Relaxed structures: Ti2MoGeSi5

In Ti2MoGeSi5, every Mo atom was replaced by V, Nb or Ta. Each began in the structure of Ti2MoGeSi5, and the atoms and the lattice relaxed within its symmetry.

Ti2MoGeSi5 (C2), relaxed in PBEsol (our DFT code):
{"group": "C2", "cell": {"a": 4.699, "b": 8.153, "c": 6.502, "beta": 90.04}, "sites": [["Ge", "2a", 0, 0.8319, 0], ["Mo", "2a", 0, 0.4992, 0], ["Si", "2a", 0, 0.1653, 0], ["Si", "4c", 0.2373, 0.0803, 0.6681], ["Si", "4c", 0.2423, 0.9218, 0.3368], ["Ti", "4c", 0.2483, 0.2497, 0.3356]]}

Ti2MoGeSi5 (C2), relaxed in LDA (VASP):
{"group": "C2", "cell": {"a": 4.68, "b": 8.116, "c": 6.473, "beta": 90.03}, "sites": [["Ge", "2a", 0, 0.8316, 0], ["Mo", "2a", 0, 0.4991, 0], ["Si", "2a", 0, 0.1655, 0], ["Si", "4c", 0.2374, 0.0806, 0.6679], ["Si", "4c", 0.2429, 0.9217, 0.3373], ["Ti", "4c", 0.2484, 0.2497, 0.3356]]}

Ti2MoGeSi5 (C2), relaxed in r2SCAN+SOC (our DFT code):
{"group": "C2", "cell": {"a": 4.718, "b": 8.195, "c": 6.516, "beta": 90.04}, "sites": [["Ge", "2a", 0, 0.8321, 0], ["Mo", "2a", 0, 0.4992, 0], ["Si", "2a", 0, 0.1648, 0], ["Si", "4c", 0.2359, 0.0795, 0.6683], ["Si", "4c", 0.2408, 0.9227, 0.3367], ["Ti", "4c", 0.2481, 0.2497, 0.336]]}

Ti2MoGeSi5 (C2), relaxed in OFR2 (VASP):
{"group": "C2", "cell": {"a": 4.711, "b": 8.18, "c": 6.509, "beta": 90.04}, "sites": [["Ge", "2a", 0, 0.832, 0], ["Mo", "2a", 0, 0.4993, 0], ["Si", "2a", 0, 0.1652, 0], ["Si", "4c", 0.2362, 0.0796, 0.6683], ["Si", "4c", 0.2414, 0.9224, 0.3364], ["Ti", "4c", 0.2483, 0.2497, 0.336]]}

Ti2MoGeSi5 (C2), relaxed in HSE06 (our DFT code):
{"group": "C2", "cell": {"a": 4.709, "b": 8.169, "c": 6.491, "beta": 90.03}, "sites": [["Ge", "2a", 0, 0.8319, 0], ["Mo", "2a", 0, 0.4991, 0], ["Si", "2a", 0, 0.1655, 0], ["Si", "4c", 0.2361, 0.0795, 0.6687], ["Si", "4c", 0.2403, 0.9225, 0.3362], ["Ti", "4c", 0.2475, 0.2497, 0.3361]]}

Ti2MoGeSi5 (C2), relaxed in optB88-vdW (CP2K):
{"group": "C2", "cell": {"a": 4.781, "b": 8.302, "c": 6.572, "beta": 90.01}, "sites": [["Ge", "2a", 0, 0.1688, 0], ["Mo", "2a", 0, 0.501, 0], ["Si", "2a", 0, 0.8339, 0], ["Si", "4c", 0.2358, 0.9201, 0.3317], ["Si", "4c", 0.2416, 0.0775, 0.6623], ["Ti", "4c", 0.2473, 0.7505, 0.6635]]}

Ti2VGeSi5 (C2), relaxed in PBEsol (our DFT code):
{"group": "C2", "cell": {"a": 4.655, "b": 8.11, "c": 6.49, "beta": 90.06}, "sites": [["Ge", "2a", 0, 0.8326, 0], ["Si", "2a", 0, 0.1639, 0], ["Si", "4c", 0.2422, 0.0796, 0.6708], ["Si", "4c", 0.2476, 0.9227, 0.334], ["Ti", "4c", 0.2487, 0.2498, 0.336], ["V", "2a", 0, 0.4993, 0]]}

Ti2VGeSi5 (C2), relaxed in LDA (VASP):
{"group": "C2", "cell": {"a": 4.635, "b": 8.072, "c": 6.459, "beta": 90.04}, "sites": [["Ge", "2a", 0, 0.8321, 0], ["Si", "2a", 0, 0.1641, 0], ["Si", "4c", 0.2425, 0.0799, 0.6709], ["Si", "4c", 0.2483, 0.9226, 0.3342], ["Ti", "4c", 0.2488, 0.2498, 0.336], ["V", "2a", 0, 0.4992, 0]]}

Ti2VGeSi5 (C2), relaxed in r2SCAN+SOC (our DFT code):
{"group": "C2", "cell": {"a": 4.671, "b": 8.151, "c": 6.506, "beta": 90.06}, "sites": [["Ge", "2a", 0, 0.833, 0], ["Si", "2a", 0, 0.1629, 0], ["Si", "4c", 0.2411, 0.0788, 0.671], ["Si", "4c", 0.2464, 0.9237, 0.3339], ["Ti", "4c", 0.2484, 0.2499, 0.3361], ["V", "2a", 0, 0.4993, 0]]}

Ti2VGeSi5 (C2), relaxed in HSE06 (our DFT code):
{"group": "C2", "cell": {"a": 4.66, "b": 8.13, "c": 6.479, "beta": 90.05}, "sites": [["Ge", "2a", 0, 0.8327, 0], ["Si", "2a", 0, 0.1635, 0], ["Si", "4c", 0.2415, 0.0785, 0.6715], ["Si", "4c", 0.2461, 0.9239, 0.3332], ["Ti", "4c", 0.2477, 0.2501, 0.3361], ["V", "2a", 0, 0.499, 0]]}

Ti2NbGeSi5 (C2), relaxed in PBEsol (our DFT code):
{"group": "C2", "cell": {"a": 4.753, "b": 8.212, "c": 6.582, "beta": 90.01}, "sites": [["Ge", "2a", 0, 0.8336, 0], ["Nb", "2a", 0, 0.499, 0], ["Si", "2a", 0, 0.1635, 0], ["Si", "4c", 0.238, 0.0814, 0.6653], ["Si", "4c", 0.2433, 0.9209, 0.3397], ["Ti", "4c", 0.2486, 0.2497, 0.3346]]}

Ti2NbGeSi5 (C2), relaxed in LDA (VASP):
{"group": "C2", "cell": {"a": 4.737, "b": 8.183, "c": 6.555, "beta": 90.01}, "sites": [["Ge", "2a", 0, 0.1669, 0], ["Nb", "2a", 0, 0.501, 0], ["Si", "2a", 0, 0.8362, 0], ["Si", "4c", 0.2379, 0.9182, 0.3351], ["Si", "4c", 0.2435, 0.0794, 0.6596], ["Ti", "4c", 0.2486, 0.7503, 0.6655]]}

Ti2NbGeSi5 (C2), relaxed in r2SCAN+SOC (our DFT code):
{"group": "C2", "cell": {"a": 4.777, "b": 8.256, "c": 6.602, "beta": 90.01}, "sites": [["Ge", "2a", 0, 0.8339, 0], ["Nb", "2a", 0, 0.499, 0], ["Si", "2a", 0, 0.1629, 0], ["Si", "4c", 0.2361, 0.0805, 0.6653], ["Si", "4c", 0.2414, 0.9218, 0.3398], ["Ti", "4c", 0.2483, 0.2498, 0.3347]]}

Ti2NbGeSi5 (C2), relaxed in HSE06 (our DFT code):
{"group": "C2", "cell": {"a": 4.766, "b": 8.232, "c": 6.579, "beta": 90.01}, "sites": [["Ge", "2a", 0, 0.8336, 0], ["Nb", "2a", 0, 0.4989, 0], ["Si", "2a", 0, 0.1634, 0], ["Si", "4c", 0.2365, 0.0806, 0.6655], ["Si", "4c", 0.2411, 0.9216, 0.3394], ["Ti", "4c", 0.2477, 0.2498, 0.3348]]}

Ti2TaGeSi5 (C2), relaxed in PBEsol (our DFT code):
{"group": "C2", "cell": {"a": 4.75, "b": 8.205, "c": 6.576, "beta": 90.02}, "sites": [["Ge", "2a", 0, 0.8337, 0], ["Si", "2a", 0, 0.1634, 0], ["Si", "4c", 0.2378, 0.0817, 0.6649], ["Si", "4c", 0.243, 0.9206, 0.34], ["Ta", "2a", 0, 0.499, 0], ["Ti", "4c", 0.2486, 0.2497, 0.3338]]}

Ti2TaGeSi5 (C2), relaxed in LDA (VASP):
{"group": "C2", "cell": {"a": 4.731, "b": 8.171, "c": 6.546, "beta": 90.0}, "sites": [["Ge", "2a", 0, 0.8333, 0], ["Si", "2a", 0, 0.1636, 0], ["Si", "4c", 0.238, 0.082, 0.6648], ["Si", "4c", 0.2436, 0.9204, 0.3405], ["Ta", "2a", 0, 0.499, 0], ["Ti", "4c", 0.2486, 0.2497, 0.3338]]}

Ti2TaGeSi5 (C2), relaxed in r2SCAN+SOC (our DFT code):
{"group": "C2", "cell": {"a": 4.77, "b": 8.243, "c": 6.592, "beta": 90.01}, "sites": [["Ge", "2a", 0, 0.8341, 0], ["Si", "2a", 0, 0.1628, 0], ["Si", "4c", 0.2362, 0.0808, 0.6651], ["Si", "4c", 0.2413, 0.9215, 0.3399], ["Ta", "2a", 0, 0.499, 0], ["Ti", "4c", 0.2482, 0.2498, 0.334]]}

Ti2TaGeSi5 (C2), relaxed in OFR2 (VASP):
{"group": "C2", "cell": {"a": 4.763, "b": 8.228, "c": 6.583, "beta": 90.02}, "sites": [["Ge", "2a", 0, 0.8338, 0], ["Si", "2a", 0, 0.1633, 0], ["Si", "4c", 0.2363, 0.081, 0.6652], ["Si", "4c", 0.2419, 0.9212, 0.3397], ["Ta", "2a", 0, 0.4991, 0], ["Ti", "4c", 0.2485, 0.2497, 0.334]]}

Ti2TaGeSi5 (C2), relaxed in HSE06 (our DFT code):
{"group": "C2", "cell": {"a": 4.765, "b": 8.227, "c": 6.575, "beta": 90.02}, "sites": [["Ge", "2a", 0, 0.8338, 0], ["Si", "2a", 0, 0.1633, 0], ["Si", "4c", 0.2361, 0.081, 0.665], ["Si", "4c", 0.2407, 0.9212, 0.3399], ["Ta", "2a", 0, 0.4989, 0], ["Ti", "4c", 0.2477, 0.2498, 0.3341]]}

Ti2TaGeSi5 (C2), relaxed in optB88-vdW (CP2K):
{"group": "C2", "cell": {"a": 4.825, "b": 8.337, "c": 6.648, "beta": 90.03}, "sites": [["Ge", "2a", 0, 0.1671, 0], ["Si", "2a", 0, 0.8359, 0], ["Si", "4c", 0.2376, 0.9188, 0.3347], ["Si", "4c", 0.2434, 0.0787, 0.6594], ["Ta", "2a", 0, 0.5013, 0], ["Ti", "4c", 0.2473, 0.7504, 0.6652]]}
